Relaxed structures: HfGe2

Biaxial strain was applied to HfGe2 in the (001) plane. Positive strain is tensile. The atoms and the rest of the lattice relaxed, so that the only stress is the imposed one.

HfGe2 (Cmcm), relaxed in r2SCAN+D3(BJ)-ATM (our DFT code):
{"group": "Cmcm", "cell": {"a": 3.773, "b": 14.954, "c": 3.743}, "sites": [["Ge", "4c", 0, 0.2504, 0.25], ["Ge", "4c", 0, 0.4408, 0.75], ["Hf", "4c", 0, 0.1063, 0.75]]}

HfGe2 (Cmcm), relaxed in OFR2 (VASP):
{"group": "Cmcm", "cell": {"a": 3.766, "b": 14.925, "c": 3.734}, "sites": [["Ge", "4c", 0, 0.2503, 0.25], ["Ge", "4c", 0, 0.4401, 0.75], ["Hf", "4c", 0, 0.1063, 0.75]]}

HfGe2 (Cmcm), relaxed in HISS (our DFT code):
{"group": "Cmcm", "cell": {"a": 3.773, "b": 15.005, "c": 3.728}, "sites": [["Ge", "4c", 0, 0.2502, 0.75], ["Ge", "4c", 0, 0.4412, 0.25], ["Hf", "4c", 0, 0.1065, 0.25]]}

HfGe2 (Cmcm), -1.5% biaxial strain in the (001) plane, relaxed in r2SCAN (our DFT code):
{"group": "Cmcm", "cell": {"a": 3.727, "b": 14.806, "c": 3.792}, "sites": [["Ge", "4c", 0, 0.2499, 0.25], ["Ge", "4c", 0, 0.4407, 0.75], ["Hf", "4c", 0, 0.1058, 0.75]]}

HfGe2 (Cmcm), -1.5% biaxial strain in the (001) plane, relaxed in PBEsol (our DFT code):
{"group": "Cmcm", "cell": {"a": 3.72, "b": 14.513, "c": 3.797}, "sites": [["Ge", "4c", 0, 0.2497, 0.75], ["Ge", "4c", 0, 0.4386, 0.25], ["Hf", "4c", 0, 0.104, 0.25]]}

HfGe2 (Cmcm), -1.5% biaxial strain in the (001) plane, relaxed in r2SCAN+D3(BJ)-ATM (our DFT code):
{"group": "Cmcm", "cell": {"a": 3.716, "b": 14.729, "c": 3.782}, "sites": [["Ge", "4c", 0, 0.2499, 0.25], ["Ge", "4c", 0, 0.4405, 0.75], ["Hf", "4c", 0, 0.1055, 0.75]]}

HfGe2 (Cmcm), -1.5% biaxial strain in the (001) plane, relaxed in HSE06 (our DFT code):
{"group": "Cmcm", "cell": {"a": 3.734, "b": 14.799, "c": 3.794}, "sites": [["Ge", "4c", 0, 0.2496, 0.25], ["Ge", "4c", 0, 0.4403, 0.75], ["Hf", "4c", 0, 0.1056, 0.75]]}

HfGe2 (Cmcm), -1.5% biaxial strain in the (001) plane, relaxed in HISS (our DFT code):
{"group": "Cmcm", "cell": {"a": 3.717, "b": 14.78, "c": 3.768}, "sites": [["Ge", "4c", 0, 0.2496, 0.75], ["Ge", "4c", 0, 0.4411, 0.25], ["Hf", "4c", 0, 0.106, 0.25]]}

HfGe2 (Cmcm), -0.75% biaxial strain in the (001) plane, relaxed in r2SCAN (our DFT code):
{"group": "Cmcm", "cell": {"a": 3.756, "b": 14.919, "c": 3.772}, "sites": [["Ge", "4c", 0, 0.2502, 0.75], ["Ge", "4c", 0, 0.4408, 0.25], ["Hf", "4c", 0, 0.1062, 0.25]]}

HfGe2 (Cmcm), -0.75% biaxial strain in the (001) plane, relaxed in PBEsol (our DFT code):
{"group": "Cmcm", "cell": {"a": 3.748, "b": 14.624, "c": 3.775}, "sites": [["Ge", "4c", 0, 0.25, 0.25], ["Ge", "4c", 0, 0.4388, 0.75], ["Hf", "4c", 0, 0.1043, 0.75]]}

HfGe2 (Cmcm), -0.75% biaxial strain in the (001) plane, relaxed in r2SCAN+D3(BJ)-ATM (our DFT code):
{"group": "Cmcm", "cell": {"a": 3.744, "b": 14.841, "c": 3.762}, "sites": [["Ge", "4c", 0, 0.2501, 0.25], ["Ge", "4c", 0, 0.4407, 0.75], ["Hf", "4c", 0, 0.1059, 0.75]]}

HfGe2 (Cmcm), -0.75% biaxial strain in the (001) plane, relaxed in HSE06 (our DFT code):
{"group": "Cmcm", "cell": {"a": 3.762, "b": 14.912, "c": 3.772}, "sites": [["Ge", "4c", 0, 0.2499, 0.25], ["Ge", "4c", 0, 0.4405, 0.75], ["Hf", "4c", 0, 0.1059, 0.75]]}

HfGe2 (Cmcm), -0.75% biaxial strain in the (001) plane, relaxed in HISS (our DFT code):
{"group": "Cmcm", "cell": {"a": 3.745, "b": 14.893, "c": 3.747}, "sites": [["Ge", "4c", 0, 0.2499, 0.75], ["Ge", "4c", 0, 0.4412, 0.25], ["Hf", "4c", 0, 0.1062, 0.25]]}

HfGe2 (Cmcm), +0.75% biaxial strain in the (001) plane, relaxed in r2SCAN (our DFT code):
{"group": "Cmcm", "cell": {"a": 3.812, "b": 15.145, "c": 3.735}, "sites": [["Ge", "4c", 0, 0.2506, 0.75], ["Ge", "4c", 0, 0.4409, 0.25], ["Hf", "4c", 0, 0.1068, 0.25]]}

HfGe2 (Cmcm), +0.75% biaxial strain in the (001) plane, relaxed in PBEsol (our DFT code):
{"group": "Cmcm", "cell": {"a": 3.805, "b": 14.845, "c": 3.731}, "sites": [["Ge", "4c", 0, 0.2505, 0.25], ["Ge", "4c", 0, 0.4391, 0.75], ["Hf", "4c", 0, 0.105, 0.75]]}

HfGe2 (Cmcm), +0.75% biaxial strain in the (001) plane, relaxed in r2SCAN+D3(BJ)-ATM (our DFT code):
{"group": "Cmcm", "cell": {"a": 3.801, "b": 15.066, "c": 3.724}, "sites": [["Ge", "4c", 0, 0.2506, 0.75], ["Ge", "4c", 0, 0.4408, 0.25], ["Hf", "4c", 0, 0.1066, 0.25]]}

HfGe2 (Cmcm), +0.75% biaxial strain in the (001) plane, relaxed in HSE06 (our DFT code):
{"group": "Cmcm", "cell": {"a": 3.819, "b": 15.137, "c": 3.732}, "sites": [["Ge", "4c", 0, 0.2504, 0.75], ["Ge", "4c", 0, 0.4405, 0.25], ["Hf", "4c", 0, 0.1065, 0.25]]}

HfGe2 (Cmcm), +0.75% biaxial strain in the (001) plane, relaxed in HISS (our DFT code):
{"group": "Cmcm", "cell": {"a": 3.802, "b": 15.118, "c": 3.711}, "sites": [["Ge", "4c", 0, 0.2504, 0.25], ["Ge", "4c", 0, 0.4412, 0.75], ["Hf", "4c", 0, 0.1067, 0.75]]}

HfGe2 (Cmcm), +1.5% biaxial strain in the (001) plane, relaxed in r2SCAN (our DFT code):
{"group": "Cmcm", "cell": {"a": 3.841, "b": 15.257, "c": 3.716}, "sites": [["Ge", "4c", 0, 0.2507, 0.25], ["Ge", "4c", 0, 0.441, 0.75], ["Hf", "4c", 0, 0.1072, 0.75]]}

HfGe2 (Cmcm), +1.5% biaxial strain in the (001) plane, relaxed in PBEsol (our DFT code):
{"group": "Cmcm", "cell": {"a": 3.833, "b": 14.955, "c": 3.71}, "sites": [["Ge", "4c", 0, 0.2507, 0.75], ["Ge", "4c", 0, 0.4392, 0.25], ["Hf", "4c", 0, 0.1053, 0.25]]}

HfGe2 (Cmcm), +1.5% biaxial strain in the (001) plane, relaxed in r2SCAN+D3(BJ)-ATM (our DFT code):
{"group": "Cmcm", "cell": {"a": 3.829, "b": 15.178, "c": 3.706}, "sites": [["Ge", "4c", 0, 0.2508, 0.75], ["Ge", "4c", 0, 0.4409, 0.25], ["Hf", "4c", 0, 0.1069, 0.25]]}

HfGe2 (Cmcm), +1.5% biaxial strain in the (001) plane, relaxed in OFR2 (VASP):
{"group": "Cmcm", "cell": {"a": 3.822, "b": 15.148, "c": 3.696}, "sites": [["Ge", "4c", 0, 0.2508, 0.75], ["Ge", "4c", 0, 0.4403, 0.25], ["Hf", "4c", 0, 0.1071, 0.25]]}

HfGe2 (Cmcm), +1.5% biaxial strain in the (001) plane, relaxed in HSE06 (our DFT code):
{"group": "Cmcm", "cell": {"a": 3.847, "b": 15.25, "c": 3.716}, "sites": [["Ge", "4c", 0, 0.2505, 0.75], ["Ge", "4c", 0, 0.4405, 0.25], ["Hf", "4c", 0, 0.1067, 0.25]]}

HfGe2 (Cmcm), +1.5% biaxial strain in the (001) plane, relaxed in HISS (our DFT code):
{"group": "Cmcm", "cell": {"a": 3.83, "b": 15.23, "c": 3.696}, "sites": [["Ge", "4c", 0, 0.2505, 0.75], ["Ge", "4c", 0, 0.4412, 0.25], ["Hf", "4c", 0, 0.107, 0.25]]}

HfGe2 (Cmcm), +1.5% biaxial strain in the (001) plane, other dimensions held, relaxed in r2SCAN (our DFT code):
{"group": "Cmcm", "cell": {"a": 3.841, "b": 15.257, "c": 3.754}, "sites": [["Ge", "4c", 0, 0.2506, 0.25], ["Ge", "4c", 0, 0.441, 0.75], ["Hf", "4c", 0, 0.1072, 0.75]]}

HfGe2 (Cmcm), +1.5% biaxial strain in the (001) plane, other dimensions held, relaxed in PBEsol (our DFT code):
{"group": "Cmcm", "cell": {"a": 3.833, "b": 14.955, "c": 3.753}, "sites": [["Ge", "4c", 0, 0.2505, 0.75], ["Ge", "4c", 0, 0.4391, 0.25], ["Hf", "4c", 0, 0.1052, 0.25]]}

HfGe2 (Cmcm), +1.5% biaxial strain in the (001) plane, other dimensions held, relaxed in r2SCAN+D3(BJ)-ATM (our DFT code):
{"group": "Cmcm", "cell": {"a": 3.829, "b": 15.178, "c": 3.743}, "sites": [["Ge", "4c", 0, 0.2506, 0.75], ["Ge", "4c", 0, 0.4409, 0.25], ["Hf", "4c", 0, 0.1069, 0.25]]}

HfGe2 (Cmcm), +1.5% biaxial strain in the (001) plane, other dimensions held, relaxed in HSE06 (our DFT code):
{"group": "Cmcm", "cell": {"a": 3.847, "b": 15.25, "c": 3.751}, "sites": [["Ge", "4c", 0, 0.2503, 0.75], ["Ge", "4c", 0, 0.4405, 0.25], ["Hf", "4c", 0, 0.1067, 0.25]]}

HfGe2 (Cmcm), +1.5% biaxial strain in the (001) plane, other dimensions held, relaxed in HISS (our DFT code):
{"group": "Cmcm", "cell": {"a": 3.83, "b": 15.23, "c": 3.728}, "sites": [["Ge", "4c", 0, 0.2504, 0.75], ["Ge", "4c", 0, 0.4412, 0.25], ["Hf", "4c", 0, 0.107, 0.25]]}
